Relaxed structures: MgZnO2

The Mg and Zn atoms of MgZnO2 were arranged in different patterns on the sites that they share. All patterns used one cell of 16 atoms with 8 of these sites, and the atoms and the lattice relaxed.

MgZnO2 (Pna21), relaxed in LDA (CP2K):
{"group": "Pna2_1", "cell": {"a": 5.622, "b": 6.448, "c": 5.14}, "sites": [["Mg", "4a", 0.088, 0.8752, 0.4967], ["O", "4a", 0.0805, 0.3745, 0.88], ["O", "4a", 0.0846, 0.8756, 0.8815], ["Zn", "4a", 0.0824, 0.3748, 0.4974]]}

MgZnO2 (Pmn21), relaxed in r2SCAN (VASP):
{"group": "Pmn2_1", "cell": {"a": 3.261, "b": 5.612, "c": 5.168}, "sites": [["Mg", "2a", 0, 0.5832, 0.9983], ["O", "2a", 0, 0.578, 0.38], ["O", "2a", 0, 0.9161, 0.8815], ["Zn", "2a", 0, 0.9138, 0.4958]]}

MgZnO2 (Pmn21), relaxed in LDA (CP2K):
{"group": "Pmn2_1", "cell": {"a": 3.251, "b": 5.551, "c": 5.157}, "sites": [["Mg", "2a", 0, 0.5854, 0.9999], ["O", "2a", 0, 0.5779, 0.3819], ["O", "2a", 0, 0.9219, 0.878], ["Zn", "2a", 0, 0.9135, 0.4958]]}

MgZnO2 (Cm), relaxed in r2SCAN (VASP):
{"group": "Cm", "cell": {"a": 5.651, "b": 3.26, "c": 5.134, "beta": 90.01}, "sites": [["Mg", "2a", 0.1652, 0, 0.4929], ["O", "2a", 0.1652, 0, 0.8786], ["O", "2a", 0.3319, 0.5, 0.3854], ["Zn", "2a", 0.3321, 0.5, 0.9987]]}

MgZnO2 (Cm), relaxed in LDA (CP2K):
{"group": "Cm", "cell": {"a": 5.633, "b": 3.25, "c": 5.081, "beta": 90.04}, "sites": [["Mg", "2a", 0.1715, 0, 0.5095], ["O", "2a", 0.1731, 0, 0.1173], ["O", "2a", 0.3385, 0.5, 0.6158], ["Zn", "2a", 0.3399, 0.5, 0.0019]]}
